Relaxed structures: CrAu8

In CrAu8, every Au atom was replaced by Li, Cu or Ag. Each began in the structure of CrAu8, and the atoms and the lattice relaxed within its symmetry.

CrAu8 (I4/mmm), spin-polarized, relaxed in r2SCAN:
{"group": "I4/mmm", "cell": {"a": 8.709, "c": 4.115}, "sites": [["Au", "8h", 0.1636, 0.1636, 0.5], ["Au", "8i", 0, 0.3304, 0], ["Cr", "2a", 0, 0, 0]]}

CrAu8 (I4/mmm), spin-polarized, relaxed in HSE06:
{"group": "I4/mmm", "cell": {"a": 8.71, "c": 4.131}, "sites": [["Au", "8h", 0.1643, 0.1643, 0.5], ["Au", "8i", 0, 0.3312, 0], ["Cr", "2a", 0, 0, 0]]}

CrAu8 (I4/mmm), spin-polarized, relaxed in HSEsol:
{"group": "I4/mmm", "cell": {"a": 8.609, "c": 4.085}, "sites": [["Au", "8h", 0.1644, 0.1644, 0.5], ["Au", "8i", 0, 0.3312, 0], ["Cr", "2a", 0, 0, 0]]}

CrLi8 (I4/mmm), spin-polarized, relaxed in PBEsol:
{"group": "I4/mmm", "cell": {"a": 8.936, "c": 4.262}, "sites": [["Cr", "2a", 0, 0, 0], ["Li", "8h", 0.1625, 0.1625, 0.5], ["Li", "8i", 0, 0.3287, 0]]}

CrLi8 (I4/mmm), spin-polarized, relaxed in HSE06:
{"group": "I4/mmm", "cell": {"a": 9.093, "c": 4.275}, "sites": [["Cr", "2a", 0, 0, 0], ["Li", "8h", 0.163, 0.163, 0.5], ["Li", "8i", 0, 0.3302, 0]]}

CrLi8 (I4/mmm), spin-polarized, relaxed in HSEsol:
{"group": "I4/mmm", "cell": {"a": 9.064, "c": 4.268}, "sites": [["Cr", "2a", 0, 0, 0], ["Li", "8h", 0.1627, 0.1627, 0.5], ["Li", "8i", 0, 0.3296, 0]]}

CrCu8 (I4/mmm), spin-polarized, relaxed in HSE06:
{"group": "I4/mmm", "cell": {"a": 7.8, "c": 3.7}, "sites": [["Cr", "2a", 0, 0, 0], ["Cu", "8h", 0.1708, 0.1708, 0.5], ["Cu", "8i", 0, 0.3369, 0]]}

CrCu8 (I4/mmm), spin-polarized, relaxed in HSEsol:
{"group": "I4/mmm", "cell": {"a": 7.685, "c": 3.65}, "sites": [["Cr", "2a", 0, 0, 0], ["Cu", "8h", 0.1707, 0.1707, 0.5], ["Cu", "8i", 0, 0.3369, 0]]}

CrAg8 (I4/mmm), spin-polarized, relaxed in HSE06:
{"group": "I4/mmm", "cell": {"a": 8.773, "c": 4.138}, "sites": [["Ag", "8h", 0.1661, 0.1661, 0.5], ["Ag", "8i", 0, 0.3327, 0], ["Cr", "2a", 0, 0, 0]]}

CrAg8 (I4/mmm), spin-polarized, relaxed in HSEsol:
{"group": "I4/mmm", "cell": {"a": 8.634, "c": 4.069}, "sites": [["Ag", "8h", 0.1662, 0.1662, 0.5], ["Ag", "8i", 0, 0.3328, 0], ["Cr", "2a", 0, 0, 0]]}

CrLi8 (I4/mmm), held on the lattice of CrAu8, spin-polarized, relaxed in r2SCAN:
{"group": "I4/mmm", "cell": {"a": 8.708, "c": 4.114}, "sites": [["Cr", "2a", 0, 0, 0], ["Li", "8h", 0.1637, 0.1637, 0.5], ["Li", "8i", 0, 0.3304, 0]]}

CrLi8 (I4/mmm), held on the lattice of CrAu8, spin-polarized, relaxed in PBEsol:
{"group": "I4/mmm", "cell": {"a": 8.607, "c": 4.075}, "sites": [["Cr", "2a", 0, 0, 0], ["Li", "8h", 0.1647, 0.1647, 0.5], ["Li", "8i", 0, 0.3306, 0]]}

CrLi8 (I4/mmm), held on the lattice of CrAu8, spin-polarized, relaxed in HSE06:
{"group": "I4/mmm", "cell": {"a": 8.71, "c": 4.131}, "sites": [["Cr", "2a", 0, 0, 0], ["Li", "8h", 0.1651, 0.1651, 0.5], ["Li", "8i", 0, 0.332, 0]]}

CrLi8 (I4/mmm), held on the lattice of CrAu8, spin-polarized, relaxed in HSEsol:
{"group": "I4/mmm", "cell": {"a": 8.61, "c": 4.083}, "sites": [["Cr", "2a", 0, 0, 0], ["Li", "8h", 0.1653, 0.1653, 0.5], ["Li", "8i", 0, 0.3319, 0]]}
